Magnetic moments of Sc2CoGa8 (P4/mmm)

The starting structure is Materials Project mp-1206867.

VASP relaxed the atoms and the lattice in PBE, with PBE PAW potentials (Sc_sv, Co, Ga_d), a 520 eV cutoff, Gaussian smearing of 0.1 eV and 7×7×3 k-points along the computed cell's own vectors. The spins are collinear and spin–orbit coupling is left out, so no moment has an orbital part. An atom's moment is the part within a sphere round it, so the atoms' moments needn't add up to the cell's.

Computing times, on virtual CPUs of a shared server
Method | k-points | Work | Runs | Total CPU time
PBE (VASP) | 7×7×3 | 1 cell of 11 atoms, relaxed | 7 | 3.4 h
A total includes any relaxation, mostly from another method's geometry, and further runs for band edges, spin states, other properties or references, whose cells and meshes can differ.

The PBE formation energy is against the pure elements, each relaxed by the same method, and has no fitted corrections. In a test on known compounds, such values lay typically 0.05 eV per atom from measured enthalpies, and over 0.18 in one case of ten. It doesn't show whether the crystal is stable against other compounds.

The crystal is tetragonal (P4/mmm). Its 11-atom cell in fractional coordinates:
a, b, c = 4.135, 4.135, 10.8 Å; α, β, γ = 90°, 90°, 90°
Sc 0 0 0.3081
Sc 0 0 0.6919
Co 0 0 0
Ga 0 0.5 0.1212
Ga 0 0.5 0.8788
Ga 0.5 0 0.1212
Ga 0.5 0 0.8788
Ga 0.5 0.5 0.3075
Ga 0.5 0.5 0.6925
Ga 0 0.5 0.5
Ga 0.5 0 0.5

Spin moments in μB, in the same order of atoms:
PBE: 0.00 0.00 0.00 0.00 0.00 0.00 0.00 0.00 0.00 0.00 0.00

Property | Method and value
Net spin moment of the 11-atom cell | PBE gives 0.00 μB
Formation energy | PBE gives −0.458 eV/atom
Volume | PBE gives 16.79 Å³ per atom

In PBE the state given has no atom with a moment of 0.1 μB or more, and no gap or one of under 0.1 eV. Its spins started with sizes of 2.5 μB on Co. The crystal was first relaxed from a start with parallel spins, and two other patterns of signs were then tried at that geometry. Both ended with much the same moments as the first. An order that wasn't tried may lie lower. The relaxation kept the symmetry of the atoms and their starting spins. Any distortions of under 0.02 Å were then averaged out.